Relaxed structures: NiIn2GeO6

In NiIn2GeO6, one Ge atom in 4 was replaced by Al, Fe or Ga. All runs used one cell of 40 atoms, in which the atoms and the lattice relaxed.

NiIn2GeO6 (R3), spin-polarized, relaxed in r2SCAN:
{"group": "R3", "cell": {"a": 5.246, "c": 13.76}, "sites": [["Ge", "3a", 0, 0, 0.5064], ["In", "3a", 0, 0, 0.2169], ["In", "3a", 0, 0, 0.7201], ["Ni", "3a", 0, 0, 0.0007], ["O", "9b", 0.0287, 0.7294, 0.598], ["O", "9b", 0.0495, 0.336, 0.1044]]}

NiIn2GeO6 (R3), spin-polarized, relaxed in PBEsol:
{"group": "R3", "cell": {"a": 5.249, "c": 13.718}, "sites": [["Ge", "3a", 0, 0, 0.4941], ["In", "3a", 0, 0, 0.2794], ["In", "3a", 0, 0, 0.7826], ["Ni", "3a", 0, 0, 0.9992], ["O", "9b", 0.0488, 0.3334, 0.563], ["O", "9b", 0.0625, 0.6974, 0.0682]]}

Al substituting for Ge in NiIn2GeO6 (R3), 1 in 4, spin-polarized, relaxed in r2SCAN:
{"group": "R3", "cell": {"a": 10.46, "c": 13.679}, "sites": [["Al", "3a", 0, 0, 0.5021], ["Ge", "9b", 0.0014, 0.5011, 0.5065], ["In", "3a", 0, 0, 0.218], ["In", "3a", 0, 0, 0.7164], ["In", "9b", 0.0039, 0.5002, 0.2186], ["In", "9b", 0.1663, 0.8311, 0.0553], ["Ni", "3a", 0, 0, 0.0007], ["Ni", "9b", 0.0008, 0.5008, 0.0029], ["O", "9b", 0.0005, 0.8103, 0.7707], ["O", "9b", 0.0017, 0.31, 0.7705], ["O", "9b", 0.0301, 0.6826, 0.9316], ["O", "9b", 0.0303, 0.8596, 0.4344], ["O", "9b", 0.0314, 0.1841, 0.9318], ["O", "9b", 0.1513, 0.4684, 0.9319], ["O", "9b", 0.1562, 0.0238, 0.5968], ["O", "9b", 0.1682, 0.1432, 0.1049]]}

Al substituting for Ge in NiIn2GeO6 (R3), 1 in 4, spin-polarized, relaxed in PBEsol:
{"group": "R3", "cell": {"a": 10.462, "c": 13.63}, "sites": [["Al", "3a", 0, 0, 0.5016], ["Ge", "9b", 0.0014, 0.5014, 0.5061], ["In", "3a", 0, 0, 0.2189], ["In", "3a", 0, 0, 0.7165], ["In", "9b", 0.0042, 0.5, 0.2193], ["In", "9b", 0.1664, 0.8309, 0.056], ["Ni", "3a", 0, 0, 0.0009], ["Ni", "9b", 0.0007, 0.5006, 0.0031], ["O", "9b", 0.0004, 0.3088, 0.7696], ["O", "9b", 0.0296, 0.6812, 0.9322], ["O", "9b", 0.0314, 0.1829, 0.9325], ["O", "9b", 0.0315, 0.8599, 0.4334], ["O", "9b", 0.1438, 0.6679, 0.4369], ["O", "9b", 0.1502, 0.4683, 0.9324], ["O", "9b", 0.1575, 0.0255, 0.5966], ["O", "9b", 0.1668, 0.1423, 0.1043]]}

Fe substituting for Ge in NiIn2GeO6 (R3), 1 in 4, spin-polarized, relaxed in r2SCAN:
{"group": "R3", "cell": {"a": 10.491, "c": 13.765}, "sites": [["Fe", "3a", 0, 0, 0.5029], ["Ge", "9b", 0.0007, 0.5008, 0.5067], ["In", "3a", 0, 0, 0.2179], ["In", "3a", 0, 0, 0.7169], ["In", "9b", 0.0008, 0.5008, 0.7203], ["In", "9b", 0.0014, 0.4995, 0.2176], ["Ni", "3a", 0, 0, 0.001], ["Ni", "9b", 0.0005, 0.5008, 0.0029], ["O", "9b", 0.0014, 0.3105, 0.7717], ["O", "9b", 0.0015, 0.8112, 0.7711], ["O", "9b", 0.0287, 0.8554, 0.4329], ["O", "9b", 0.0298, 0.6828, 0.9309], ["O", "9b", 0.0316, 0.1838, 0.9318], ["O", "9b", 0.1523, 0.4684, 0.9321], ["O", "9b", 0.1572, 0.0205, 0.5991], ["O", "9b", 0.168, 0.1427, 0.105]]}

Ga substituting for Ge in NiIn2GeO6 (R3), 1 in 4, spin-polarized, relaxed in r2SCAN:
{"group": "R3", "cell": {"a": 10.485, "c": 13.734}, "sites": [["Ga", "3a", 0, 0, 0.5001], ["Ge", "9b", 0.0013, 0.5011, 0.5066], ["In", "3a", 0, 0, 0.2177], ["In", "3a", 0, 0, 0.7157], ["In", "9b", 0.0006, 0.501, 0.721], ["In", "9b", 0.0026, 0.4998, 0.2182], ["Ni", "3a", 0, 0, 0.0007], ["Ni", "9b", 0.0009, 0.501, 0.0031], ["O", "9b", 0.0012, 0.8113, 0.771], ["O", "9b", 0.0016, 0.3104, 0.7713], ["O", "9b", 0.03, 0.6828, 0.9313], ["O", "9b", 0.0303, 0.8542, 0.4329], ["O", "9b", 0.0316, 0.1839, 0.9318], ["O", "9b", 0.1519, 0.4686, 0.9323], ["O", "9b", 0.1587, 0.0226, 0.599], ["O", "9b", 0.1682, 0.1425, 0.105]]}

Ga substituting for Ge in NiIn2GeO6 (R3), 1 in 4, spin-polarized, relaxed in PBEsol:
{"group": "R3", "cell": {"a": 10.487, "c": 13.688}, "sites": [["Ga", "3a", 0, 0, 0.4992], ["Ge", "9b", 0.0014, 0.5013, 0.5061], ["In", "3a", 0, 0, 0.2185], ["In", "3a", 0, 0, 0.7156], ["In", "9b", 0.0005, 0.5009, 0.7216], ["In", "9b", 0.0028, 0.4998, 0.2189], ["Ni", "3a", 0, 0, 0.0008], ["Ni", "9b", 0.0007, 0.5008, 0.0034], ["O", "9b", 0.0003, 0.3094, 0.7705], ["O", "9b", 0.0297, 0.6815, 0.9319], ["O", "9b", 0.0315, 0.8541, 0.4322], ["O", "9b", 0.0315, 0.1827, 0.9324], ["O", "9b", 0.144, 0.6672, 0.4371], ["O", "9b", 0.1507, 0.4685, 0.9328], ["O", "9b", 0.1599, 0.0241, 0.599], ["O", "9b", 0.1667, 0.1415, 0.1044]]}
